Relaxed structures: FeCo6

Films of FeCo6 with (11-20) faces were cut to different thicknesses. Each has the bulk's composition, and bare surfaces. Indices refer to the conventional cell of the ordered crystal (R-3m). On the cubic axes of the simpler crystal in which Fe and Co aren't told apart, (11-20) is of the type {110}. The in-plane lattice was held at the bulk's, and all atoms relaxed.

The (11-20) surface of FeCo6 (R-3m), 3.7 Å film, spin-polarized, relaxed in PBEsol:
21
Lattice="14.1523 0.0001 0 -0.4268 4.2351 0 0 0 15.4576" pbc="T T F"
Fe 7.076 0 6.533
Co 13.086 0.607 6.606
Co 4.902 1.244 6.616
Co 10.946 1.799 6.613
Co 2.779 2.436 6.613
Co 8.823 2.991 6.616
Co 0.64 3.628 6.606
Co 2.967 0.314 7.729
Co 9.042 0.87 7.729
Co 0.847 1.509 7.729
Fe 6.863 2.118 7.729
Co 12.879 2.727 7.729
Co 4.684 3.365 7.729
Co 10.759 3.922 7.729
Co 4.902 1.244 8.842
Co 10.946 1.799 8.845
Co 2.779 2.436 8.845
Co 8.823 2.991 8.842
Fe 7.076 0 8.924
Co 13.086 0.607 8.852
Co 0.64 3.628 8.852

The (11-20) surface of FeCo6 (R-3m), 4.9 Å film, spin-polarized, relaxed in PBEsol:
28
Lattice="14.1523 0.0001 0 -0.4268 4.2351 0 0 0 16.6864" pbc="T T F"
Fe 7.076 0 6.446
Co 4.915 1.335 6.631
Co 8.81 2.9 6.631
Co 13.083 0.576 6.655
Co 10.948 1.746 6.653
Co 2.777 2.489 6.653
Co 0.643 3.659 6.655
Co 3.015 0.366 7.682
Co 9.014 0.785 7.661
Co 0.856 1.536 7.676
Fe 6.863 2.118 7.674
Co 12.869 2.699 7.676
Co 4.711 3.451 7.661
Co 10.71 3.869 7.682
Fe 7.076 0 9.012
Co 13.083 0.582 9.01
Co 4.924 1.333 9.025
Co 10.924 1.752 9.005
Co 2.802 2.483 9.005
Co 8.801 2.902 9.025
Co 0.643 3.653 9.01
Co 2.991 0.371 10.034
Co 0.856 1.541 10.031
Co 12.869 2.694 10.031
Co 10.735 3.864 10.034
Co 9.024 0.783 10.056
Co 4.702 3.453 10.056
Fe 6.863 2.118 10.24

The (11-20) surface of FeCo6 (R-3m), 6.1 Å film, spin-polarized, relaxed in PBEsol:
35
Lattice="14.1523 0.0001 0 -0.4268 4.2351 0 0 0 17.9152" pbc="T T F"
Fe 7.076 0 6.445
Co 13.092 0.601 6.627
Co 4.91 1.246 6.619
Co 10.955 1.796 6.621
Co 2.77 2.439 6.621
Co 8.816 2.989 6.619
Co 0.634 3.634 6.627
Co 2.991 0.321 7.697
Co 9.03 0.865 7.689
Co 0.855 1.518 7.697
Fe 6.863 2.118 7.651
Co 12.871 2.717 7.697
Co 4.695 3.37 7.689
Co 10.734 3.914 7.697
Fe 7.076 0 8.958
Co 13.079 0.592 8.958
Co 4.908 1.248 8.958
Co 10.919 1.797 8.958
Co 2.806 2.438 8.958
Co 8.817 2.987 8.958
Co 0.646 3.643 8.958
Co 2.991 0.321 10.218
Co 9.03 0.865 10.226
Co 0.855 1.518 10.218
Co 12.871 2.717 10.218
Co 4.695 3.37 10.226
Co 10.734 3.914 10.218
Fe 6.863 2.118 10.264
Co 13.092 0.601 11.289
Co 4.91 1.246 11.296
Co 10.955 1.796 11.294
Co 2.77 2.439 11.294
Co 8.816 2.989 11.296
Co 0.634 3.634 11.289
Fe 7.076 0 11.47
